AlB4N5 (Fmm2)

The starting structure is that of BN (Fmm2), with 1/5 of the B replaced by Al in one ordered arrangement.

How was it computed?
We optimised the atoms and lattice with plane-wave PBE+D3(BJ) in VASP, keeping the symmetry. We then ran r2SCAN (VASP) on the result.

Computing times, on virtual CPUs of a shared server
Method | k-points | One run
PBE+D3(BJ) (VASP) | 11×11×11 | 4.1 min on 6 CPUs
r2SCAN (VASP) | 11×11×11 | 17 min on 4 CPUs
One run is the wall time to compute the 10-atom cell from scratch, at fixed geometry with those k-points, plus any analysis of its bands, orbitals and charges, which differs between methods.

A machine-learned potential finds that this structure, once disturbed, distorts and gains at least 433 meV per atom.

Where are the atoms?
The crystal is orthorhombic, Fmm2 (No. 42), with a = 2.670 Å, b = 32.527 Å, c = 4.622 Å. Its sites are B 8c (0, 0.1983, 0.266), 8c (0, 0.4031, 0.434); N 8c (0, 0.3017, 0.432), 8c (0, 0.4031, 0.101), 4a (0, 0, 0.268); Al 4a (0, 0, 0.601). Al has 3 N at 1.54 Å; B has 3 N at 1.54 Å.

What does the calculation predict?
Property | PBE+D3(BJ) | r2SCAN
Band gap (eV) | 2.65 | 3.21
Formation energy (eV/atom) | −0.701 | n/a
Volume per atom (Å³) | 10.03 | n/a
Harmonic-mean electron mass (m_e) | 0.787 | n/a
Harmonic-mean hole mass (m_e) | 1.28 | n/a

In PBE+D3(BJ) the gap is indirect; the valence edge is mainly N p; the conduction edge is mainly B p. The tight-binding model GFN1-xTB has no result, as its cell changes shape by over a third as it relaxes.